Relaxed structures: TiW2B6

One point defect at a time was put into TiW2B6: W-on-Ti antisite; W vacancy; H interstitial. The perfect cell has 36 atoms. Its lattice was held, and the atoms relaxed.

TiW2B6 (R-3m), relaxed in r2SCAN:
{"group": "R-3m", "cell": {"a": 5.25, "c": 9.801}, "sites": [["B", "18g", 0, 0.3302, 0.5], ["Ti", "3a", 0, 0, 0], ["W", "6c", 0, 0, 0.3207]]}

A neutral W-on-Ti antisite in TiW2B6 (R-3m), 36-atom cell, relaxed in r2SCAN:
{"group": "R-3m", "cell": {"a": 10.5, "c": 9.801}, "sites": [["B", "18g", 0, 0.1655, 0.5], ["B", "18g", 0, 0.3351, 0.5], ["B", "36i", 0.0016, 0.1688, 0.8316], ["Ti", "9e", 0, 0.5, 0], ["W", "3a", 0, 0, 0], ["W", "6c", 0, 0, 0.3216], ["W", "18h", 0.0004, 0.5002, 0.3208]]}

A neutral W vacancy in TiW2B6 (R-3m), 36-atom cell, relaxed in r2SCAN:
{"group": "R3m", "cell": {"a": 10.5, "c": 9.801}, "sites": [["B", "18c", 0.0007, 0.1653, 0.4943], ["B", "18c", 0.0012, 0.1674, 0.8323], ["B", "18c", 0.0017, 0.3347, 0.8335], ["B", "18c", 0.1646, 0.0007, 0.1742], ["Ti", "3a", 0, 0, 0.0049], ["Ti", "9b", 0.0017, 0.5008, 0.0006], ["W", "3a", 0, 0, 0.6657], ["W", "9b", 0, 0.5, 0.6741], ["W", "9b", 0.1673, 0.3345, 0.659]]}

A neutral W vacancy in TiW2B6 (R-3m), 36-atom cell, relaxed in PBE:
{"group": "R3m", "cell": {"a": 10.539, "c": 9.828}, "sites": [["B", "18c", 0.0007, 0.1652, 0.4944], ["B", "18c", 0.0011, 0.1672, 0.8324], ["B", "18c", 0.0015, 0.3346, 0.8335], ["B", "18c", 0.1645, 0.0006, 0.1741], ["Ti", "3a", 0, 0, 0.0045], ["Ti", "9b", 0.0014, 0.5007, 0.0007], ["W", "3a", 0, 0, 0.6653], ["W", "9b", 0.167, 0.3339, 0.0068], ["W", "9b", 0.1673, 0.3346, 0.6597]]}

A neutral H interstitial in TiW2B6 (R-3m), 36-atom cell, relaxed in r2SCAN:
37
Lattice="3.2671 5.2498 3.031 3.2671 -5.2498 3.031 3.2671 0 -6.062" pbc="T T T"
B 4.89 -0.939 -4.546
B 4.883 0.846 -4.54
B 4.886 -1.809 -3.053
W 3.363 -0.054 -3.024
Ti 6.523 -0.105 -3.024
B 4.82 1.713 -3.04
B 4.883 3.441 -3.042
Ti 6.534 5.198 -3.026
W 6.385 -2.674 -1.512
B 4.887 -0.913 -1.502
B 8.166 -0.944 -1.512
B 1.628 0.823 -1.527
B 4.883 0.818 -1.5
Ti 3.245 2.58 -1.513
W 6.373 2.605 -1.46
B 4.883 4.341 -1.501
B 4.89 -3.562 0
B 4.894 -1.781 -0.001
W 3.141 -0.032 0.002
W 6.66 -0.041 -0.001
B 1.621 1.71 0.02
B 4.893 1.681 -0.004
B 8.164 1.712 -0.017
B 4.889 3.476 0.004
W 3.404 -2.674 1.523
B 4.901 -0.914 1.496
B 4.931 0.811 1.475
B 8.159 0.822 1.529
W 3.385 2.599 1.466
Ti 6.536 2.581 1.508
B 4.901 4.345 1.502
W 6.411 -0.052 3.023
H 3.5 1.694 3.013
B 4.964 1.716 3.045
B 4.922 3.458 3.041
B 4.897 -1.809 3.05
B 4.93 0.835 4.557

A neutral H interstitial in TiW2B6 (R-3m), 36-atom cell, relaxed in PBE:
37
Lattice="3.276 5.2693 3.0422 3.276 -5.2693 3.0422 3.276 0 -6.0844" pbc="T T T"
B 4.904 -0.941 -4.563
B 4.897 0.848 -4.557
B 4.9 -1.815 -3.062
B 4.835 1.718 -3.05
B 4.898 3.455 -3.053
W 3.365 -0.052 -3.034
Ti 6.542 -0.105 -3.036
Ti 6.552 5.217 -3.038
W 6.411 -2.685 -1.518
B 4.901 -0.917 -1.508
B 8.189 -0.946 -1.518
B 1.633 0.826 -1.531
B 4.896 0.821 -1.506
Ti 3.256 2.589 -1.52
W 6.401 2.616 -1.463
B 4.898 4.356 -1.509
B 4.904 -3.574 0
B 4.907 -1.788 -0.001
W 3.158 -0.032 0.002
W 6.67 -0.04 -0.001
B 1.626 1.716 0.019
B 4.907 1.688 -0.004
B 8.187 1.717 -0.016
B 4.904 3.488 0.003
W 3.406 -2.685 1.527
B 4.915 -0.918 1.503
B 4.943 0.814 1.483
B 8.182 0.826 1.533
W 3.388 2.611 1.467
Ti 6.552 2.591 1.514
B 4.915 4.36 1.509
W 6.439 -0.052 3.034
H 3.49 1.696 3.028
B 4.911 -1.815 3.06
B 4.978 1.721 3.054
B 4.934 3.47 3.052
B 4.942 0.838 4.573
